Relaxed structures: LiAgC2

Films of LiAgC2 with (11-20) faces were cut to different thicknesses. Each has the bulk's composition, and bare surfaces. The in-plane lattice was held at the bulk's, and all atoms relaxed.

LiAgC2 (P-6m2), relaxed in r2SCAN:
{"group": "P-6m2", "cell": {"a": 3.773, "c": 5.316}, "sites": [["Ag", "1d", "1/3", "2/3", 0.5], ["C", "2h", "1/3", "2/3", 0.1165], ["Li", "1a", 0, 0, 0]]}

The (11-20) surface of LiAgC2 (P-6m2), 3.8 Å film, relaxed in r2SCAN:
8
Lattice="5.3157 0 0 0 6.5353 0 0 0 14.8767" pbc="T T F"
C 0.621 1.228 6.189
Ag 2.658 1.228 6.199
C 4.695 1.228 6.189
Li 0 6.12 7.426
Li 0 2.852 7.45
C 0.621 4.495 8.688
Ag 2.658 4.495 8.677
C 4.695 4.495 8.688

The (11-20) surface of LiAgC2 (P-6m2), 3.8 Å film, relaxed in PBEsol:
8
Lattice="5.2716 0 0 0 6.4987 0 0 0 14.8767" pbc="T T F"
C 0.624 1.217 6.184
Ag 2.636 1.217 6.202
C 4.647 1.217 6.184
Li 0 2.847 7.431
Li 0 6.097 7.446
C 0.624 4.466 8.693
Ag 2.636 4.466 8.675
C 4.647 4.466 8.693

The (11-20) surface of LiAgC2 (P-6m2), 3.8 Å film, relaxed in HSE06:
8
Lattice="5.3309 0 0 0 6.6361 0 0 0 14.8767" pbc="T T F"
C 0.619 1.252 6.214
Ag 2.665 1.253 6.195
C 4.712 1.252 6.214
Li 0 6.196 7.392
Li 0 2.878 7.485
C 0.619 4.57 8.663
Ag 2.665 4.571 8.681
C 4.712 4.57 8.663

The (11-20) surface of LiAgC2 (P-6m2), 5.6 Å film, relaxed in r2SCAN:
12
Lattice="5.3157 0 0 0 6.5353 0 0 0 16.7535" pbc="T T F"
C 0.62 1.07 6.434
C 4.695 1.07 6.434
Ag 2.658 1.061 6.489
Li 0 3.113 6.718
Li 0 0.134 8.377
C 0.62 4.45 8.377
Ag 2.658 4.479 8.377
C 4.696 4.45 8.377
Li 0 3.113 10.035
C 0.62 1.07 10.319
Ag 2.658 1.061 10.265
C 4.695 1.07 10.319

The (11-20) surface of LiAgC2 (P-6m2), 5.6 Å film, relaxed in PBEsol:
12
Lattice="5.2716 0 0 0 6.4987 0 0 0 16.7535" pbc="T T F"
C 0.624 1.06 6.438
C 4.648 1.06 6.438
Ag 2.636 1.055 6.497
Li 0 3.09 6.738
Li 0 0.14 8.377
C 0.623 4.433 8.377
C 4.648 4.433 8.377
Ag 2.636 4.461 8.377
Li 0 3.09 10.016
C 0.624 1.06 10.315
Ag 2.636 1.055 10.257
C 4.648 1.06 10.315

The (11-20) surface of LiAgC2 (P-6m2), 5.6 Å film, relaxed in HSE06:
12
Lattice="5.3309 0 0 0 6.6361 0 0 0 16.7535" pbc="T T F"
C 0.618 1.101 6.406
Ag 2.665 1.092 6.409
C 4.713 1.101 6.406
Li 0 3.125 6.763
Li 0 0.142 8.377
C 0.618 4.516 8.377
Ag 2.665 4.534 8.377
C 4.713 4.516 8.377
Li 0 3.125 9.991
C 0.618 1.101 10.347
Ag 2.665 1.092 10.345
C 4.713 1.101 10.347

The (11-20) surface of LiAgC2 (P-6m2), 7.5 Å film, relaxed in r2SCAN:
16
Lattice="5.3157 0 0 0 6.5353 0 0 0 18.6302" pbc="T T F"
C 0.62 1.225 6.241
C 4.696 1.225 6.241
Ag 2.658 1.225 6.269
Li 0 2.597 7.818
Li 0 6.389 7.818
C 0.619 4.493 8.864
Ag 2.658 4.493 8.931
C 4.696 4.493 8.864
Ag 2.658 1.225 9.699
C 0.619 1.225 9.766
C 4.696 1.225 9.766
Li 0 3.121 10.812
Li 0 5.865 10.812
C 0.62 4.493 12.389
Ag 2.658 4.493 12.361
C 4.696 4.493 12.389

The (11-20) surface of LiAgC2 (P-6m2), 7.5 Å film, relaxed in PBEsol:
16
Lattice="5.2716 0 0 0 6.4987 0 0 0 18.6302" pbc="T T F"
C 0.623 1.219 6.252
Ag 2.636 1.219 6.292
C 4.648 1.219 6.252
Li 0 2.587 7.825
Li 0 6.348 7.825
C 0.623 4.468 8.894
C 4.649 4.468 8.894
Ag 2.636 4.468 8.978
C 0.623 1.218 9.736
Ag 2.636 1.218 9.652
C 4.649 1.218 9.736
Li 0 3.099 10.805
Li 0 5.836 10.805
Ag 2.636 4.468 12.338
C 0.623 4.468 12.379
C 4.648 4.468 12.379

The (11-20) surface of LiAgC2 (P-6m2), 7.5 Å film, relaxed in HSE06:
16
Lattice="5.3309 0 0 0 6.6361 0 0 0 18.6302" pbc="T T F"
C 0.618 1.244 6.238
Ag 2.665 1.244 6.216
C 4.713 1.244 6.238
Li 0 2.62 7.817
Li 0 6.505 7.817
C 0.618 4.562 8.812
Ag 2.665 4.562 8.834
C 4.713 4.562 8.812
C 0.618 1.244 9.818
Ag 2.665 1.244 9.797
C 4.713 1.244 9.818
Li 0 3.186 10.813
Li 0 5.938 10.813
C 0.618 4.562 12.392
Ag 2.665 4.562 12.414
C 4.713 4.562 12.392

The (11-20) surface of LiAgC2 (P-6m2), 9.4 Å film, relaxed in r2SCAN:
20
Lattice="5.3157 0 0 0 6.5353 0 0 0 20.507" pbc="T T F"
C 0.62 1.039 6.401
C 4.695 1.039 6.401
Ag 2.658 1.028 6.45
Li 0 3.069 6.761
Li 0 0.081 8.317
C 0.62 4.422 8.389
Ag 2.658 4.436 8.423
C 4.696 4.422 8.389
C 0.62 1.128 10.253
Ag 2.658 1.122 10.253
C 4.696 1.128 10.253
Li 0 3.299 10.253
C 0.62 4.422 12.118
Ag 2.658 4.436 12.084
C 4.696 4.422 12.118
Li 0 0.081 12.19
Li 0 3.069 13.746
C 0.62 1.039 14.106
Ag 2.658 1.028 14.057
C 4.695 1.039 14.106

The (11-20) surface of LiAgC2 (P-6m2), 9.4 Å film, relaxed in PBEsol:
20
Lattice="5.2716 0 0 0 6.4987 0 0 0 20.507" pbc="T T F"
C 0.624 1.024 6.412
C 4.648 1.024 6.412
Ag 2.636 1.019 6.465
Li 0 3.041 6.798
Li 0 0.086 8.326
C 0.623 4.403 8.404
Ag 2.636 4.419 8.438
C 4.648 4.403 8.404
C 0.623 1.125 10.253
Ag 2.636 1.119 10.253
C 4.649 1.125 10.253
Li 0 3.284 10.253
C 0.623 4.403 12.103
Ag 2.636 4.419 12.069
C 4.648 4.403 12.103
Li 0 0.086 12.181
Li 0 3.041 13.709
Ag 2.636 1.019 14.042
C 0.624 1.024 14.095
C 4.648 1.024 14.095

The (11-20) surface of LiAgC2 (P-6m2), 9.4 Å film, relaxed in HSE06:
20
Lattice="5.3309 0 0 0 6.6361 0 0 0 20.507" pbc="T T F"
Ag 2.665 1.049 6.339
C 0.618 1.059 6.341
C 4.713 1.059 6.341
Li 0 3.061 6.803
Li 0 0.085 8.279
C 0.618 4.493 8.356
Ag 2.665 4.503 8.364
C 4.713 4.493 8.356
C 0.618 1.163 10.253
Ag 2.665 1.161 10.253
C 4.713 1.163 10.253
Li 0 3.366 10.253
Ag 2.665 4.503 12.143
Li 0 0.085 12.228
C 0.618 4.493 12.151
C 4.713 4.493 12.151
Li 0 3.061 13.704
Ag 2.665 1.049 14.168
C 0.618 1.059 14.166
C 4.713 1.059 14.166
